Relaxed structures: NaBiS2

The Na and Bi atoms of NaBiS2 were arranged in different patterns on the sites that they share. All patterns used one cell of 16 atoms with 8 of these sites, and the atoms and the lattice relaxed.

NaBiS2 (R3m), R3m order with 40% unlike pairs, relaxed in HSE06 (VASP):
{"group": "R3m", "cell": {"a": 4.0, "c": 21.118}, "sites": [["Bi", "3a", 0, 0, 0.8309], ["Na", "3a", 0, 0, 0.0014], ["S", "3a", 0, 0, 0.241], ["S", "3a", 0, 0, 0.4205]]}

NaBiS2 (R3m), R3m order with 40% unlike pairs, relaxed in PBEsol (GPAW):
{"group": "R3m", "cell": {"a": 3.975, "c": 20.977}, "sites": [["Bi", "3a", 0, 0, 0.8309], ["Na", "3a", 0, 0, 0.0011], ["S", "3a", 0, 0, 0.2422], ["S", "3a", 0, 0, 0.4196]]}

NaBiS2 (R3m), R3m order with 40% unlike pairs, relaxed in r2SCAN (VASP):
{"group": "R3m", "cell": {"a": 4.003, "c": 21.09}, "sites": [["Bi", "3a", 0, 0, 0.1691], ["Na", "3a", 0, 0, 0.9988], ["S", "3a", 0, 0, 0.5804], ["S", "3a", 0, 0, 0.7579]]}

NaBiS2 (Pm), relaxed in HSE06 (VASP):
{"group": "Pm", "cell": {"a": 7.015, "b": 3.951, "c": 7.316, "beta": 107.64}, "sites": [["Bi", "1a", 0.811, 0, 0.4865], ["Bi", "1b", 0.4956, 0.5, 0.9725], ["Na", "1a", 0.0038, 0, 0.0065], ["Na", "1b", 0.3241, 0.5, 0.4757], ["S", "1a", 0.2597, 0, 0.7596], ["S", "1a", 0.4459, 0, 0.2538], ["S", "1b", 0.7374, 0.5, 0.7418], ["S", "1b", 0.9101, 0.5, 0.2664]]}

NaBiS2 (Pm), relaxed in PBEsol (GPAW):
{"group": "Pm", "cell": {"a": 6.938, "b": 3.921, "c": 7.277, "beta": 108.9}, "sites": [["Bi", "1a", 0.8252, 0, 0.4994], ["Bi", "1b", 0.4958, 0.5, 0.984], ["Na", "1a", 0.0072, 0, 0.0105], ["Na", "1b", 0.3265, 0.5, 0.4793], ["S", "1a", 0.2493, 0, 0.7455], ["S", "1a", 0.4367, 0, 0.244], ["S", "1b", 0.7409, 0.5, 0.7397], ["S", "1b", 0.906, 0.5, 0.2603]]}

NaBiS2 (Pm), relaxed in r2SCAN (VASP):
{"group": "Pm", "cell": {"a": 6.978, "b": 3.952, "c": 7.316, "beta": 108.24}, "sites": [["Bi", "1a", 0.8174, 0, 0.4923], ["Bi", "1b", 0.4947, 0.5, 0.9779], ["Na", "1a", 0.0051, 0, 0.0086], ["Na", "1b", 0.3253, 0.5, 0.4777], ["S", "1a", 0.2549, 0, 0.7511], ["S", "1a", 0.4391, 0, 0.2505], ["S", "1b", 0.7408, 0.5, 0.7414], ["S", "1b", 0.9103, 0.5, 0.2633]]}

NaBiS2 (Cm), relaxed in PBEsol (GPAW):
{"group": "Cm", "cell": {"a": 13.764, "b": 7.847, "c": 8.369, "beta": 123.4}, "sites": [["Bi", "2a", 0.324, 0, 0.4664], ["Bi", "2a", 0.496, 0, 0.9759], ["Bi", "4b", 0.2514, 0.2626, 0.0013], ["Na", "2a", 0.3293, 0.5, 0.5047], ["Na", "2a", 0.498, 0.5, 0.0053], ["Na", "4b", 0.0822, 0.2547, 0.4888], ["S", "2a", 0.246, 0.5, 0.7578], ["S", "2a", 0.2568, 0, 0.7447], ["S", "2a", 0.4051, 0.5, 0.2477], ["S", "2a", 0.4145, 0, 0.249], ["S", "4b", 0.1707, 0.2499, 0.2489], ["S", "4b", 0.4985, 0.2354, 0.748]]}

NaBiS2 (Cm), relaxed in r2SCAN (VASP):
{"group": "Cm", "cell": {"a": 13.839, "b": 7.912, "c": 8.487, "beta": 122.92}, "sites": [["Bi", "2a", 0.3168, 0, 0.4485], ["Bi", "2a", 0.4866, 0, 0.9503], ["Bi", "4b", 0.253, 0.2638, 0.005], ["Na", "2a", 0.3292, 0.5, 0.5059], ["Na", "2a", 0.4988, 0.5, 0.0063], ["Na", "4b", 0.0827, 0.256, 0.4914], ["S", "2a", 0.2471, 0.5, 0.763], ["S", "2a", 0.2559, 0, 0.7461], ["S", "2a", 0.4052, 0.5, 0.2479], ["S", "2a", 0.4153, 0, 0.2517], ["S", "4b", 0.0019, 0.2598, 0.7527], ["S", "4b", 0.1727, 0.2474, 0.2539]]}

NaBiS2 (R3m), R3m order with 55% unlike pairs, relaxed in HSE06 (VASP):
{"group": "R3m", "cell": {"a": 8.03, "c": 21.317}, "sites": [["Bi", "3a", 0, 0, 0.4836], ["Bi", "9b", 0.0104, 0.5052, 0.6648], ["Na", "3a", 0, 0, 0.6677], ["Na", "9b", 0.0029, 0.5014, 0.4985], ["S", "3a", 0, 0, 0.0771], ["S", "3a", 0, 0, 0.2571], ["S", "9b", 0.0147, 0.5073, 0.0872], ["S", "9b", 0.1712, 0.3424, 0.5959]]}

NaBiS2 (R3m), R3m order with 55% unlike pairs, relaxed in PBEsol (GPAW):
{"group": "R3m", "cell": {"a": 7.953, "c": 20.728}, "sites": [["Bi", "3a", 0, 0, 0.4964], ["Bi", "9b", 0.0032, 0.5016, 0.6661], ["Na", "3a", 0, 0, 0.6722], ["Na", "9b", 0.0059, 0.5029, 0.4983], ["S", "3a", 0, 0, 0.0794], ["S", "3a", 0, 0, 0.2557], ["S", "9b", 0.0005, 0.5002, 0.2577], ["S", "9b", 0.0172, 0.5086, 0.0849]]}

NaBiS2 (R3m), R3m order with 55% unlike pairs, relaxed in r2SCAN (VASP):
{"group": "R3m", "cell": {"a": 8.016, "c": 21.197}, "sites": [["Bi", "3a", 0, 0, 0.0136], ["Bi", "9b", 0.1709, 0.3417, 0.1685], ["Na", "3a", 0, 0, 0.8304], ["Na", "9b", 0.1688, 0.3376, 0.3345], ["S", "3a", 0, 0, 0.2444], ["S", "3a", 0, 0, 0.4218], ["S", "9b", 0.0054, 0.5027, 0.2388], ["S", "9b", 0.1731, 0.3463, 0.7466]]}
